Relaxed structures: In2GaTe3

Films of In2GaTe3 with (110) faces were cut to different thicknesses. Each has the bulk's composition, and bare surfaces. Indices refer to the conventional cell of the ordered crystal (I4/mmm). On the cubic axes of the simpler crystal in which Ga and In aren't told apart, (110) is of the type {100}. The in-plane lattice was held at the bulk's, and all atoms relaxed.

The (110) surface of In2GaTe3 (I4/mmm), 6.1 Å film, relaxed in r2SCAN (VASP):
12
Lattice="6.1669 0 0 -3.0834 9.0757 0 0 0 16.0313" pbc="T T F"
Te 3.083 2.999 6.297
Te 0 6.077 6.297
Te 0 0 6.38
In 0 3.028 6.743
In 3.083 6.047 6.743
Ga 3.083 0 6.821
Ga 0 0 9.21
In 3.083 3.028 9.288
In 0 6.047 9.288
Te 3.083 0 9.651
Te 0 2.999 9.735
Te 3.083 6.077 9.735

The (110) surface of In2GaTe3 (I4/mmm), 6.1 Å film, relaxed in PBEsol (GPAW):
12
Lattice="6.0626 0 0 -3.0313 8.9872 0 0 0 16.0313" pbc="T T F"
Te 3.031 2.956 6.303
Te 0 6.031 6.303
Te 0 0 6.391
Ga 3.031 0 6.83
In 0 3.004 6.765
In 3.031 5.983 6.765
Ga 0 0 9.201
In 3.031 3.004 9.266
In 0 5.983 9.266
Te 3.031 0 9.641
Te 0 2.956 9.728
Te 3.031 6.031 9.728

The (110) surface of In2GaTe3 (I4/mmm), 9.1 Å film, relaxed in r2SCAN (VASP):
18
Lattice="6.1669 0 0 -3.0834 9.0757 0 0 0 19.0627" pbc="T T F"
Te 0 0 6.349
Te 3.083 2.986 6.28
Te 0 6.09 6.28
In 0 3.024 6.493
In 3.083 6.052 6.493
Ga 3.083 0 6.658
Ga 0 0 9.531
Te 3.083 0 9.531
Te 0 3.012 9.531
In 3.083 3.025 9.531
In 0 6.05 9.531
Te 3.083 6.064 9.531
Ga 3.083 0 12.405
In 0 3.024 12.57
In 3.083 6.052 12.57
Te 0 0 12.713
Te 3.083 2.986 12.783
Te 0 6.09 12.783

The (110) surface of In2GaTe3 (I4/mmm), 9.1 Å film, relaxed in PBEsol (GPAW):
18
Lattice="6.0626 0 0 -3.0313 8.9872 0 0 0 19.0627" pbc="T T F"
Te 3.031 2.94 6.317
Te 0 6.047 6.317
Te 0 0 6.434
In 0 3.008 6.533
In 3.031 5.979 6.533
Ga 3.031 0 6.694
Ga 0 0 9.531
Te 3.031 0 9.531
Te 0 2.956 9.531
In 3.031 3.006 9.531
In 0 5.981 9.531
Te 3.031 6.031 9.531
Ga 3.031 0 12.369
In 0 3.008 12.53
In 3.031 5.979 12.53
Te 0 0 12.628
Te 3.031 2.94 12.746
Te 0 6.047 12.746

The (110) surface of In2GaTe3 (I4/mmm), 12.1 Å film, relaxed in r2SCAN (VASP):
24
Lattice="6.1669 0 0 -3.0834 9.0757 0 0 0 22.094" pbc="T T F"
Te 3.083 2.968 6.136
Te 0 6.108 6.136
Te 0 0 6.23
In 0 3.042 6.487
In 3.083 6.034 6.487
Ga 3.083 0 6.651
Ga 0 0 9.118
In 3.083 3.024 9.23
In 0 6.052 9.23
Te 3.083 0 9.442
Te 0 2.992 9.486
Te 3.083 6.083 9.486
Te 3.083 2.992 12.608
Te 0 6.083 12.608
Te 0 0 12.652
In 0 3.024 12.864
In 3.083 6.052 12.864
Ga 3.083 0 12.976
Ga 0 0 15.443
In 3.083 3.042 15.607
In 0 6.034 15.607
Te 3.083 0 15.864
Te 0 2.968 15.958
Te 3.083 6.108 15.958

The (110) surface of In2GaTe3 (I4/mmm), 12.1 Å film, relaxed in PBEsol (GPAW):
24
Lattice="6.0626 0 0 -3.0313 8.9872 0 0 0 22.094" pbc="T T F"
Te 3.031 2.926 6.212
Te 0 6.062 6.212
Te 0 0 6.355
In 0 3.016 6.578
In 3.031 5.971 6.578
Ga 3.031 0 6.743
Ga 0 0 9.248
In 3.031 2.999 9.267
In 0 5.988 9.267
Te 3.031 0 9.538
Te 0 2.953 9.545
Te 3.031 6.034 9.545
Te 3.031 2.953 12.549
Te 0 6.034 12.549
Te 0 0 12.556
Ga 3.031 0 12.846
In 0 2.999 12.827
In 3.031 5.988 12.827
Ga 0 0 15.351
In 3.031 3.016 15.516
In 0 5.971 15.516
Te 3.031 0 15.739
Te 0 2.926 15.882
Te 3.031 6.062 15.882
